Computed properties of CaFeCO2 (P4/mmm)

CaFeCO2 was derived from SrFeCO2 (P4/mmm; itself made from SrFeO3 by substitution) by replacing Sr by Ca.

PBE: plane-wave DFT (GPAW), gave the structure
SevenNet-0: machine-learned potential, relaxed for itself
LAK: meta-GGA DFT (VASP), at the PBE geometry
rev-vdW-DF2: plane-wave DFT (VASP), relaxed for itself

Computing times, on virtual CPUs of a shared server
Method | k-points | One run
PBE (GPAW) | 9×9×10 | 3.1 min on 2 CPUs
rev-vdW-DF2 (VASP) | 9×9×10 | not given
LAK (VASP) | 9×9×10 | not given
SevenNet-0 | n/a | under 1 s on 1 CPU
One run is the wall time to compute the 5-atom cell from scratch, at fixed geometry with those k-points, plus any analysis of its bands, orbitals and charges, which differs between methods.

A machine-learned potential finds that this structure, once disturbed, distorts and gains at least 668 meV per atom. The density of states is a broadened average over interpolated bands, and can be 20% or more from the value at the Fermi level itself. The formation energy's elemental references include diamond-cubic C. Bulk CaFeCO2 was computed with parallel spins. At its relaxed geometry under PBE, the lower of two antiparallel starts ends about 75 meV per magnetic atom higher, and no other order was tried.

The crystal is tetragonal (P4/mmm). Its primitive cell in POSCAR format:
CaFeCO2
1.0
0 2.805 -2.805
0 2.805 2.805
3.613 0 0
C O Fe Ca
1 2 1 1
Direct
0.5 0.5 0
0 0.5 0.5
0.5 0 0.5
0.5 0.5 0.5
0 0 0

Property | Method and value
Formation energy (eV/atom) | PBE gives −0.743, rev-vdW-DF2 gives −0.948
Spin moment per atom (μB) | PBE gives 0.34, LAK gives 0.38, rev-vdW-DF2 gives 0.30
Volume per atom (Å³) | PBE gives 11.37, SevenNet-0 gives 11.01, rev-vdW-DF2 gives 10.98
Bulk modulus (GPa) | SevenNet-0 gives 167
Density of states at E_F (states/eV per atom) | PBE gives 0.35, LAK gives 0.19, rev-vdW-DF2 gives 0.39

It has no band gap in PBE, and the states at the Fermi level are mainly Fe d and O p.

At 0 K, SevenNet-0 finds it unstable, with imaginary vibration in a supercell of 40 atoms (down to 164i cm⁻¹).